Relaxed structures: Al3NP2

Biaxial strain was applied to Al3NP2 in the (11-20) plane. Positive strain is tensile. Indices refer to the conventional cell of the ordered crystal (P3m1). The atoms and the rest of the lattice relaxed, so that the only stress is the imposed one.

Al3NP2 (P3m1), relaxed in r2SCAN (VASP):
{"group": "P3m1", "cell": {"a": 3.609, "c": 8.959}, "sites": [["Al", "1a", 0, 0, 0.0359], ["Al", "1b", "1/3", "2/3", 0.3038], ["Al", "1c", "2/3", "1/3", 0.6682], ["N", "1a", 0, 0, 0.2469], ["P", "1b", "1/3", "2/3", 0.565], ["P", "1c", "2/3", "1/3", 0.9302]]}

Al3NP2 (P3m1), relaxed in PBEsol+D3(BJ) (SIESTA):
{"group": "P3m1", "cell": {"a": 3.589, "c": 8.956}, "sites": [["Al", "1a", 0, 0, 0.0366], ["Al", "1b", "1/3", "2/3", 0.3028], ["Al", "1c", "2/3", "1/3", 0.6685], ["N", "1a", 0, 0, 0.2488], ["P", "1b", "1/3", "2/3", 0.5636], ["P", "1c", "2/3", "1/3", 0.9296]]}

Al3NP2 (P3m1), -1.6% biaxial strain in the (11-20) plane, relaxed in r2SCAN (VASP):
{"group": "Cm", "cell": {"a": 6.152, "b": 3.653, "c": 8.815, "beta": 90.0}, "sites": [["Al", "2a", 0.1705, 0.5, 0.6675], ["Al", "2a", 0.3312, 0, 0.303], ["Al", "2a", 0.4998, 0.5, 0.0355], ["N", "2a", 0.0022, 0, 0.2481], ["P", "2a", 0.1628, 0.5, 0.9305], ["P", "2a", 0.3335, 0, 0.5654]]}

Al3NP2 (P3m1), -1.6% biaxial strain in the (11-20) plane, relaxed in PBEsol (VASP):
{"group": "Cm", "cell": {"a": 6.143, "b": 3.651, "c": 8.835, "beta": 90.0}, "sites": [["Al", "2a", 0.1717, 0.5, 0.6676], ["Al", "2a", 0.3318, 0, 0.3021], ["Al", "2a", 0.4989, 0.5, 0.0363], ["N", "2a", 0.0017, 0, 0.2492], ["P", "2a", 0.1616, 0.5, 0.9304], ["P", "2a", 0.3343, 0, 0.5644]]}

Al3NP2 (P3m1), -1.6% biaxial strain in the (11-20) plane, relaxed in PBEsol+D3(BJ) (SIESTA):
{"group": "Cm", "cell": {"a": 6.116, "b": 3.634, "c": 8.813, "beta": 90.0}, "sites": [["Al", "2a", 0.1719, 0.5, 0.6677], ["Al", "2a", 0.333, 0, 0.3019], ["Al", "2a", 0.4985, 0.5, 0.0363], ["N", "2a", 0.0011, 0, 0.2502], ["P", "2a", 0.1611, 0.5, 0.93], ["P", "2a", 0.3344, 0, 0.5639]]}

Al3NP2 (P3m1), -0.8% biaxial strain in the (11-20) plane, relaxed in r2SCAN (VASP):
{"group": "Cm", "cell": {"a": 6.202, "b": 3.631, "c": 8.887, "beta": 90.0}, "sites": [["Al", "2a", 0.0001, 0, 0.0357], ["Al", "2a", 0.1684, 0.5, 0.6678], ["Al", "2a", 0.3319, 0, 0.3034], ["N", "2a", 0.0013, 0, 0.2475], ["P", "2a", 0.165, 0.5, 0.9304], ["P", "2a", 0.3333, 0, 0.5652]]}

Al3NP2 (P3m1), -0.8% biaxial strain in the (11-20) plane, relaxed in PBEsol (VASP):
{"group": "Cm", "cell": {"a": 6.193, "b": 3.627, "c": 8.907, "beta": 90.0}, "sites": [["Al", "2a", 0.1689, 0.5, 0.668], ["Al", "2a", 0.3324, 0, 0.3025], ["Al", "2a", 0.4997, 0.5, 0.0366], ["N", "2a", 0.001, 0, 0.2485], ["P", "2a", 0.1645, 0.5, 0.9301], ["P", "2a", 0.3336, 0, 0.5642]]}

Al3NP2 (P3m1), -0.8% biaxial strain in the (11-20) plane, relaxed in PBEsol+D3(BJ) (SIESTA):
{"group": "Cm", "cell": {"a": 6.166, "b": 3.611, "c": 8.885, "beta": 90.0}, "sites": [["Al", "2a", 0.169, 0.5, 0.6681], ["Al", "2a", 0.333, 0, 0.3024], ["Al", "2a", 0.4995, 0.5, 0.0365], ["N", "2a", 0.0007, 0, 0.2495], ["P", "2a", 0.1642, 0.5, 0.9298], ["P", "2a", 0.3337, 0, 0.5637]]}

Al3NP2 (P3m1), +0.8% biaxial strain in the (11-20) plane, relaxed in r2SCAN (VASP):
{"group": "Cm", "cell": {"a": 6.302, "b": 3.589, "c": 9.03, "beta": 90.0}, "sites": [["Al", "2a", 0.0005, 0, 0.9639], ["Al", "2a", 0.1645, 0.5, 0.6959], ["Al", "2a", 0.3347, 0, 0.3315], ["N", "2a", 0.0018, 0, 0.7537], ["P", "2a", 0.1663, 0.5, 0.4351], ["P", "2a", 0.3322, 0, 0.0699]]}

Al3NP2 (P3m1), +0.8% biaxial strain in the (11-20) plane, relaxed in PBEsol (VASP):
{"group": "Cm", "cell": {"a": 6.293, "b": 3.582, "c": 9.05, "beta": 90.0}, "sites": [["Al", "2a", 0.0001, 0, 0.9629], ["Al", "2a", 0.1651, 0.5, 0.6968], ["Al", "2a", 0.3352, 0, 0.3312], ["N", "2a", 0.0014, 0, 0.7527], ["P", "2a", 0.1666, 0.5, 0.4361], ["P", "2a", 0.3315, 0, 0.0702]]}

Al3NP2 (P3m1), +0.8% biaxial strain in the (11-20) plane, relaxed in PBEsol+D3(BJ) (SIESTA):
{"group": "Cm", "cell": {"a": 6.265, "b": 3.567, "c": 9.028, "beta": 90.0}, "sites": [["Al", "2a", 0.1658, 0.5, 0.6968], ["Al", "2a", 0.3353, 0, 0.331], ["Al", "2a", 0.4999, 0.5, 0.9631], ["N", "2a", 0.0009, 0, 0.7518], ["P", "2a", 0.1667, 0.5, 0.4366], ["P", "2a", 0.3313, 0, 0.0706]]}

Al3NP2 (P3m1), +1.6% biaxial strain in the (11-20) plane, relaxed in r2SCAN (VASP):
{"group": "Cm", "cell": {"a": 6.352, "b": 3.569, "c": 9.102, "beta": 90.0}, "sites": [["Al", "2a", 0.0016, 0, 0.9639], ["Al", "2a", 0.1611, 0.5, 0.6954], ["Al", "2a", 0.3356, 0, 0.3311], ["N", "2a", 0.0043, 0, 0.7545], ["P", "2a", 0.1657, 0.5, 0.4351], ["P", "2a", 0.3317, 0, 0.07]]}

Al3NP2 (P3m1), +1.6% biaxial strain in the (11-20) plane, relaxed in PBEsol (VASP):
{"group": "Cm", "cell": {"a": 6.343, "b": 3.562, "c": 9.122, "beta": 90.0}, "sites": [["Al", "2a", 0.0008, 0, 0.9628], ["Al", "2a", 0.1628, 0.5, 0.6964], ["Al", "2a", 0.3364, 0, 0.3308], ["N", "2a", 0.0033, 0, 0.7535], ["P", "2a", 0.1662, 0.5, 0.4361], ["P", "2a", 0.3305, 0, 0.0703]]}

Al3NP2 (P3m1), +1.6% biaxial strain in the (11-20) plane, relaxed in PBEsol+D3(BJ) (SIESTA):
{"group": "Cm", "cell": {"a": 6.315, "b": 3.549, "c": 9.1, "beta": 90.0}, "sites": [["Al", "2a", 0.0001, 0, 0.963], ["Al", "2a", 0.1648, 0.5, 0.6964], ["Al", "2a", 0.3367, 0, 0.3307], ["N", "2a", 0.002, 0, 0.7525], ["P", "2a", 0.1665, 0.5, 0.4366], ["P", "2a", 0.33, 0, 0.0707]]}

Al3NP2 (P3m1), +1.6% biaxial strain in the (11-20) plane, other dimensions held, relaxed in r2SCAN (VASP):
{"group": "Cm", "cell": {"a": 6.352, "b": 3.609, "c": 9.102, "beta": 90.0}, "sites": [["Al", "2a", 0.001, 0, 0.9642], ["Al", "2a", 0.1631, 0.5, 0.6955], ["Al", "2a", 0.3346, 0, 0.3314], ["N", "2a", 0.0028, 0, 0.7547], ["P", "2a", 0.166, 0.5, 0.4346], ["P", "2a", 0.3325, 0, 0.0696]]}

Al3NP2 (P3m1), +1.6% biaxial strain in the (11-20) plane, other dimensions held, relaxed in PBEsol (VASP):
{"group": "Cm", "cell": {"a": 6.343, "b": 3.604, "c": 9.122, "beta": 90.0}, "sites": [["Al", "2a", 0.0005, 0, 0.9632], ["Al", "2a", 0.1642, 0.5, 0.6965], ["Al", "2a", 0.3351, 0, 0.3312], ["N", "2a", 0.002, 0, 0.7536], ["P", "2a", 0.1664, 0.5, 0.4356], ["P", "2a", 0.3318, 0, 0.0699]]}

Al3NP2 (P3m1), +1.6% biaxial strain in the (11-20) plane, other dimensions held, relaxed in PBEsol+D3(BJ) (SIESTA):
{"group": "Cm", "cell": {"a": 6.315, "b": 3.589, "c": 9.1, "beta": 90.0}, "sites": [["Al", "2a", 0.0002, 0, 0.9634], ["Al", "2a", 0.1653, 0.5, 0.6965], ["Al", "2a", 0.3353, 0, 0.331], ["N", "2a", 0.0013, 0, 0.7526], ["P", "2a", 0.1665, 0.5, 0.4361], ["P", "2a", 0.3314, 0, 0.0703]]}
